Computed properties of ThFeB4 (Cmmm)

This crystal was built from ThReB4 (Cmmm) by replacing Re by Fe.

Our DFT code relaxed the cell in r2SCAN, with our DFT code's soft PAW datasets, plane waves to 500 eV, Gaussian smearing of 0.1 eV. A copy was also relaxed with PBEsol (our DFT code) and the machine-learned potential PET-OMat-S.

Computing times, on virtual CPUs of a shared Intel Xeon (Granite Rapids) server
Method | k-points | One run
r2SCAN (our DFT code) | 6×6×9 | 1.9 min on 6 CPUs
r2SCAN (VASP) | 6×6×9 | not given
PBEsol (our DFT code) | 6×6×9 | 75 s on 2 CPUs
SCAN (VASP) | 6×6×9 | not given
PET-OMat-S | n/a | under 1 s on 1 CPU
One run is the wall time to compute the 12-atom cell from scratch, at fixed geometry with those k-points, plus any analysis of its bands, orbitals and charges, which differs between methods.

r2SCAN tends to overstate a metal's moments. The density of states is a broadened average over interpolated bands, and can be 20% or more from the value at the Fermi level itself. The spins were started parallel, and another order may lie lower.

data_ThFeB4
_symmetry_space_group_name_H-M 'Cmmm'
_symmetry_Int_Tables_number 65
_cell_length_a 7.394
_cell_length_b 9.516
_cell_length_c 3.646
_cell_angle_alpha 90
_cell_angle_beta 90
_cell_angle_gamma 90
loop_
_atom_site_label
_atom_site_fract_x
_atom_site_fract_y
_atom_site_fract_z
B1 0.2207 0.1536 0.5
B2 0.3658 0 0.5
B3 0 0.0891 0.5
Fe1 0.1666 0 0
Th1 0 0.3008 0

At 0 K, PET-OMat-S finds no imaginary vibration in a supercell of 24 atoms.

Property | r2SCAN | PBEsol | PET-OMat-S
Formation energy (eV/atom) | −0.492 | −0.576 | −0.527
Spin moment per atom (μB) | 0.32 | 0.06 | n/a
Volume per atom (Å³) | 10.69 | 10.16 | 10.40
Bulk modulus (GPa) | n/a | n/a | 218
Density of states within 0.4 eV of E_F (states/eV per atom) | 0.31 | 0.38 | n/a

It has no band gap in r2SCAN, and the states at the Fermi level are mainly Fe d and B p.